Computed properties of MoP2 (C2/m)

The starting structure is that of WP2 (C2/m), with W replaced by Mo.

How was it computed?
Quantum ESPRESSO relaxed the cell in PBE, with GBRV 1.5 ultrasoft PBE pseudopotentials, cutoffs of 40 Ry for the orbitals and 320 Ry for the density, and Gaussian smearing of 0.1 eV. A copy was also relaxed with the machine-learned potential MACE-MPA-0.

Computing times, on virtual CPUs of a shared server
Method | k-points | One run
PBE (Quantum ESPRESSO) | 12×12×6 | 2.1 min on 8 CPUs
MACE-MPA-0 | n/a | under 1 s on 1 CPU
One run is the wall time to compute the 6-atom cell from scratch, at fixed geometry with those k-points, plus any analysis of its bands, orbitals and charges, which differs between methods.

The density of states is a broadened average over interpolated bands, and can be 20% or more from the value at the Fermi level itself. The formation energy's elemental references include orthorhombic P.

Where are the atoms?
Monoclinic, C2/m (No. 12), with a = 8.508 Å, b = 3.164 Å, c = 7.509 Å, β = 119.2°
P 4i (0.139, 0, 0.025), 4i (0.398, 0, 0.598)
Mo 4i (0.158, 0, 0.706)

What does the calculation predict?
Formation energy (eV/atom): PBE gives −0.525, MACE-MPA-0 gives −0.466
Volume per atom (Å³): PBE gives 14.71, MACE-MPA-0 gives 14.81
Bulk modulus (GPa): MACE-MPA-0 gives 167
Density of states at E_F (states/eV per atom): PBE gives 0.24

It has no band gap in PBE, and the states at the Fermi level are mainly Mo d.

What has been measured?
A sample of this composition has been made, with a cell that fits Cmc21 (Rundqvist and Lundström, 1963).

What is known of its stability?
At 0 K, MACE-MPA-0 finds no imaginary vibration in a supercell of 48 atoms.